Computed properties of CuAgPb2N2O2 (Pm)

This crystal was derived from CuGeNO (Pmc21) by replacing 50% of the Cu by Ag in an ordered pattern, then replacing Ge by Pb.

Our DFT code relaxed the cell in r2SCAN, with our DFT code's soft PAW datasets, plane waves to 500 eV, Gaussian smearing of 0.1 eV. A copy was also relaxed with the hybrid HSE06 (our DFT code) and PBEsol (our DFT code).

Computing times, on virtual CPUs of a shared AMD EPYC server
Method | k-points | One run
r2SCAN (our DFT code) | 11×5×6 | 1.9 min on 1 CPU
PBEsol (our DFT code) | 11×5×6 | 66 s on 1 CPU
r2SCAN (our DFT code, second run) | 11×5×6 | 92 s on 1 CPU
TASK (VASP) | 11×5×6 | not given
HSE06 (our DFT code) | 10×5×6 | 1.7 min on 6 CPUs
One run is the wall time to compute the 8-atom cell from scratch, at fixed geometry with those k-points, plus any analysis of its bands, orbitals and charges, which differs between methods.

The cell's proportions changed by 29% as it relaxed. HSE06 tends to make a metal's bands too wide and its moments too large, so a GGA is often nearer to measurement. The density of states is a broadened average over interpolated bands, and can be 20% or more from the value at the Fermi level itself.

Formation energy (eV/atom): r2SCAN gives 0.142, HSE06 gives 0.270, PBEsol gives 0.179
Volume per atom (Å³): r2SCAN gives 17.94, HSE06 gives 18.84, PBEsol gives 17.53
Density of states at E_F (states/eV per atom): r2SCAN gives 0.20, HSE06 gives 0.05, PBEsol gives 0.20
Highest phonon at Γ (cm⁻¹): r2SCAN gives 666, PBEsol gives 674

It has no band gap in r2SCAN. It has none in HSE06 either. The machine-learned potential MACE-MPA-0 has no result, as it relaxes the crystal to another structure.

At 0 K, r2SCAN finds it unstable, with imaginary vibration at the zone centre (down to 27i cm⁻¹). In r2SCAN it is unstable against its elements.

{"space_group": "Pm (No. 6)", "abc_angstrom": [5.043, 3.635, 7.855], "angles": [90, 94.76, 90], "sites": [["N", "1a", 0.2926, 0, 0.8084], ["N", "1a", 0.7552, 0, 0.1896], ["O", "1b", 0.7561, 0.5, 0.606], ["O", "1b", 0.2291, 0.5, 0.3986], ["Ag", "1a", 0.011, 0, 0.9895], ["Cu", "1a", 0.5137, 0, 0.0047], ["Pb", "1b", 0.3424, 0.5, 0.6591], ["Pb", "1b", 0.8008, 0.5, 0.3441]]}